Relaxed structures: Al2SiO5

Biaxial strain was applied to Al2SiO5 in the (001) plane. Positive strain is tensile. The atoms and the rest of the lattice relaxed, so that the only stress is the imposed one.

Al2SiO5 (P-1), relaxed in r2SCAN (VASP):
{"group": "P-1", "cell": {"a": 5.568, "b": 7.123, "c": 7.85, "alpha": 74.0, "beta": 89.99, "gamma": 78.88}, "sites": [["Al", "2i", 0.0421, 0.3245, 0.296], ["Al", "2i", 0.1405, 0.9006, 0.3865], ["Al", "2i", 0.336, 0.1112, 0.0833], ["Al", "2i", 0.4503, 0.7032, 0.6987], ["O", "2i", 0.0348, 0.2909, 0.0537], ["O", "2i", 0.071, 0.2823, 0.5544], ["O", "2i", 0.1391, 0.8788, 0.6308], ["O", "2i", 0.167, 0.8915, 0.1526], ["O", "2i", 0.2555, 0.5013, 0.7248], ["O", "2i", 0.256, 0.498, 0.2309], ["O", "2i", 0.3195, 0.1221, 0.3154], ["O", "2i", 0.3714, 0.1094, 0.8534], ["O", "2i", 0.4354, 0.7169, 0.9351], ["O", "2i", 0.4544, 0.725, 0.4547], ["Si", "2i", 0.2065, 0.7036, 0.0649], ["Si", "2i", 0.3107, 0.2913, 0.6683]]}
